Relaxed structures: LaTiO3

In LaTiO3, every La atom was replaced by Ga or In. Each began in the structure of LaTiO3, and the atoms and the lattice relaxed within its symmetry.

GaTiO3 (Pm-3m), unstable to distortion according to a learned potential, relaxed in PBE (VASP):
{"group": "Pm-3m", "cell": {"a": 3.875}, "sites": [["Ga", "1b", 0.5, 0.5, 0.5], ["O", "3d", 0, 0, 0.5], ["Ti", "1a", 0, 0, 0]]}

InTiO3 (Pm-3m), held on the lattice of LaTiO3, relaxed in PBE (VASP):
{"group": "Pm-3m", "cell": {"a": 3.955}, "sites": [["In", "1b", 0.5, 0.5, 0.5], ["O", "3d", 0, 0, 0.5], ["Ti", "1a", 0, 0, 0]]}
